Relaxed structures: CaGe2O5

In CaGe2O5, one Ge atom in 8 (6-fold site) was replaced by V or Fe. All runs used one cell of 32 atoms, in which the atoms and the lattice relaxed.

V substituting for Ge (6-fold site) in CaGe2O5 (C2/c), 1 in 8, spin-polarized, relaxed in HSE06:
{"group": "P-1", "cell": {"a": 6.593, "b": 7.688, "c": 7.806, "alpha": 69.17, "beta": 86.29, "gamma": 86.0}, "sites": [["Ca", "2i", 0.1105, 0.708, 0.0574], ["Ca", "2i", 0.3884, 0.7891, 0.447], ["Ge", "1d", 0.5, 0, 0], ["Ge", "2i", 0.1235, 0.0559, 0.6898], ["Ge", "2i", 0.2506, 0.2462, 0.2478], ["Ge", "2i", 0.3802, 0.4419, 0.813], ["O", "2i", 0.0153, 0.8398, 0.7456], ["O", "2i", 0.0597, 0.7613, 0.3499], ["O", "2i", 0.1214, 0.435, 0.3171], ["O", "2i", 0.2033, 0.4094, 0.9979], ["O", "2i", 0.2324, 0.0308, 0.8974], ["O", "2i", 0.2769, 0.4675, 0.6053], ["O", "2i", 0.295, 0.0889, 0.5012], ["O", "2i", 0.377, 0.0542, 0.1917], ["O", "2i", 0.4399, 0.7457, 0.1415], ["O", "2i", 0.4899, 0.6564, 0.7607], ["V", "1g", 0, 0.5, 0.5]]}

V substituting for Ge (6-fold site) in CaGe2O5 (C2/c), 1 in 8, spin-polarized, relaxed in PBEsol:
{"group": "P-1", "cell": {"a": 6.585, "b": 7.74, "c": 7.766, "alpha": 69.15, "beta": 85.91, "gamma": 86.36}, "sites": [["Ca", "2i", 0.118, 0.7055, 0.0529], ["Ca", "2i", 0.378, 0.7915, 0.4536], ["Ge", "1d", 0.5, 0, 0], ["Ge", "2i", 0.1245, 0.0582, 0.6912], ["Ge", "2i", 0.2509, 0.246, 0.2476], ["Ge", "2i", 0.3796, 0.44, 0.8114], ["O", "2i", 0.0206, 0.8402, 0.7367], ["O", "2i", 0.0589, 0.7598, 0.3455], ["O", "2i", 0.123, 0.436, 0.315], ["O", "2i", 0.1964, 0.4048, 0.997], ["O", "2i", 0.2297, 0.0247, 0.9046], ["O", "2i", 0.2774, 0.474, 0.5992], ["O", "2i", 0.3026, 0.0937, 0.5022], ["O", "2i", 0.3762, 0.0515, 0.1959], ["O", "2i", 0.4392, 0.7457, 0.1478], ["O", "2i", 0.4842, 0.6565, 0.77], ["V", "1g", 0, 0.5, 0.5]]}

V substituting for Ge (6-fold site) in CaGe2O5 (C2/c), 1 in 8, spin-polarized, relaxed in r2SCAN:
{"group": "P-1", "cell": {"a": 6.554, "b": 7.655, "c": 7.847, "alpha": 69.23, "beta": 86.39, "gamma": 85.52}, "sites": [["Ca", "2i", 0.1026, 0.713, 0.0599], ["Ca", "2i", 0.3959, 0.7838, 0.4447], ["Ge", "1d", 0.5, 0, 0], ["Ge", "2i", 0.1237, 0.0543, 0.6881], ["Ge", "2i", 0.2509, 0.2458, 0.2475], ["Ge", "2i", 0.3804, 0.4433, 0.8146], ["O", "2i", 0.0174, 0.8361, 0.7483], ["O", "2i", 0.0638, 0.7622, 0.3547], ["O", "2i", 0.1218, 0.4367, 0.316], ["O", "2i", 0.2032, 0.4124, 0.9984], ["O", "2i", 0.2285, 0.0384, 0.8955], ["O", "2i", 0.2818, 0.4594, 0.6073], ["O", "2i", 0.2952, 0.0857, 0.5003], ["O", "2i", 0.3773, 0.0518, 0.1921], ["O", "2i", 0.4358, 0.7454, 0.1362], ["O", "2i", 0.4877, 0.6601, 0.7579], ["V", "1g", 0, 0.5, 0.5]]}

Fe substituting for Ge (6-fold site) in CaGe2O5 (C2/c), 1 in 8, spin-polarized, relaxed in HSE06:
{"group": "P-1", "cell": {"a": 6.573, "b": 7.615, "c": 7.84, "alpha": 69.3, "beta": 86.1, "gamma": 85.38}, "sites": [["Ca", "2i", 0.1001, 0.7136, 0.0589], ["Ca", "2i", 0.3996, 0.7791, 0.444], ["Fe", "1g", 0, 0.5, 0.5], ["Ge", "1d", 0.5, 0, 0], ["Ge", "2i", 0.1237, 0.0565, 0.6863], ["Ge", "2i", 0.2508, 0.245, 0.2503], ["Ge", "2i", 0.3819, 0.4427, 0.8169], ["O", "2i", 0.0151, 0.8392, 0.7464], ["O", "2i", 0.0622, 0.7566, 0.3599], ["O", "2i", 0.1204, 0.4422, 0.3146], ["O", "2i", 0.2049, 0.4125, 0.0016], ["O", "2i", 0.2277, 0.0416, 0.8922], ["O", "2i", 0.2878, 0.4547, 0.6103], ["O", "2i", 0.2954, 0.0866, 0.4998], ["O", "2i", 0.3754, 0.05, 0.1925], ["O", "2i", 0.4343, 0.7464, 0.1309], ["O", "2i", 0.4895, 0.6601, 0.7576]]}

Fe substituting for Ge (6-fold site) in CaGe2O5 (C2/c), 1 in 8, spin-polarized, relaxed in PBEsol:
{"group": "P-1", "cell": {"a": 6.547, "b": 7.595, "c": 7.864, "alpha": 69.36, "beta": 86.26, "gamma": 85.2}, "sites": [["Ca", "2i", 0.0946, 0.7162, 0.0609], ["Ca", "2i", 0.4023, 0.775, 0.4439], ["Fe", "1g", 0, 0.5, 0.5], ["Ge", "1d", 0.5, 0, 0], ["Ge", "2i", 0.1242, 0.0561, 0.6855], ["Ge", "2i", 0.2509, 0.2447, 0.2505], ["Ge", "2i", 0.3819, 0.4433, 0.8179], ["O", "2i", 0.0191, 0.8346, 0.7488], ["O", "2i", 0.0658, 0.756, 0.3625], ["O", "2i", 0.1209, 0.4438, 0.3142], ["O", "2i", 0.2025, 0.4153, 0.0019], ["O", "2i", 0.223, 0.0472, 0.8939], ["O", "2i", 0.2922, 0.4492, 0.6098], ["O", "2i", 0.2987, 0.0835, 0.5001], ["O", "2i", 0.3753, 0.0457, 0.1955], ["O", "2i", 0.429, 0.7456, 0.1275], ["O", "2i", 0.4851, 0.6652, 0.7553]]}

Fe substituting for Ge (6-fold site) in CaGe2O5 (C2/c), 1 in 8, spin-polarized, relaxed in r2SCAN:
{"group": "P-1", "cell": {"a": 6.552, "b": 7.604, "c": 7.853, "alpha": 69.37, "beta": 86.1, "gamma": 85.19}, "sites": [["Ca", "2i", 0.097, 0.7157, 0.0597], ["Ca", "2i", 0.401, 0.7774, 0.4439], ["Fe", "1g", 0, 0.5, 0.5], ["Ge", "1d", 0.5, 0, 0], ["Ge", "2i", 0.1242, 0.0553, 0.6858], ["Ge", "2i", 0.2509, 0.2451, 0.2502], ["Ge", "2i", 0.3818, 0.4436, 0.8175], ["O", "2i", 0.0175, 0.8364, 0.7464], ["O", "2i", 0.0638, 0.7577, 0.361], ["O", "2i", 0.1224, 0.4431, 0.314], ["O", "2i", 0.2037, 0.4138, 0.0017], ["O", "2i", 0.2257, 0.0438, 0.8924], ["O", "2i", 0.2897, 0.4525, 0.6106], ["O", "2i", 0.2971, 0.0852, 0.4997], ["O", "2i", 0.3744, 0.0485, 0.193], ["O", "2i", 0.4326, 0.7459, 0.1293], ["O", "2i", 0.4869, 0.6628, 0.7575]]}
